Tetragonal InGe2Sb from first principles

This crystal was built from GaGe2Sb (I-42d) by replacing Ga by In.

The geometry is from r2SCAN (our DFT code, 500 eV cutoff) under symmetry constraints. Values from PBEsol (our DFT code), the machine-learned potential SevenNet-l3i5 and the hybrid HISS (our DFT code) follow a separate relaxation.

Computing times, on virtual CPUs of a shared Intel Xeon server
Method | k-points | One run
r2SCAN (our DFT code) | 9×9×9 | 3.5 min on 1 CPU
PBEsol (our DFT code) | 9×9×9 | 2.1 min on 1 CPU
SCAN+rVV10 (VASP) | 9×9×9 | not given
MS2 (VASP) | 9×9×9 | not given
HSE06 (our DFT code) | 9×9×9 | 2 min on 16 CPUs
HISS (our DFT code) | 9×9×9 | 2.4 min on 16 CPUs
SevenNet-l3i5 | n/a | under 1 s on 1 CPU
One run is the wall time to compute the 8-atom cell from scratch, at fixed geometry with those k-points, plus any analysis of its bands, orbitals and charges, which differs between methods.

The hardness isn't simulated, but is estimated as 0.151 times the shear modulus, by Teter's empirical rule. In tests on known covalent crystals, that was typically within 20% of the measured hardness, and at times 50% off. It leaves out the hardening of real samples by alloying, dopants and other defects. HISS tends to make a metal's bands too wide and its moments too large, so a GGA is often nearer to measurement. HISS is a doubly range-separated hybrid on PBE, with exact exchange only at middle range. The density of states is a broadened average over interpolated bands, and can be 20% or more from the value at the Fermi level itself.

Formation energy (eV/atom): r2SCAN gives 0.056, PBEsol gives 0.114, SevenNet-l3i5 gives 0.137
Volume per atom (Å³): r2SCAN gives 29.15, PBEsol gives 28.87, SevenNet-l3i5 gives 29.51, HISS gives 28.50
Bulk modulus (GPa): PBEsol gives 49, SevenNet-l3i5 gives 46
Vickers hardness estimate (GPa): PBEsol gives 3.9, SevenNet-l3i5 gives 1.3
Density of states at E_F (states/eV per atom): r2SCAN gives 0.02, PBEsol gives 0.05
Shear modulus (GPa): PBEsol gives 26, SevenNet-l3i5 gives 9
Debye temperature from elasticity (K): PBEsol gives 235, SevenNet-l3i5 gives 139

It has no band gap in r2SCAN.

At 0 K, r2SCAN finds no imaginary vibration at the zone centre. In r2SCAN it is unstable against its elements.

data_InGe2Sb
_symmetry_space_group_name_H-M 'I-42d'
_symmetry_Int_Tables_number 122
_cell_length_a 6.165
_cell_length_b 6.165
_cell_length_c 12.271
_cell_angle_alpha 90
_cell_angle_beta 90
_cell_angle_gamma 90
loop_
_atom_site_label
_atom_site_fract_x
_atom_site_fract_y
_atom_site_fract_z
In1 0 0 0
Ge1 0.25 0.2533 0.375
Sb1 0 0 0.5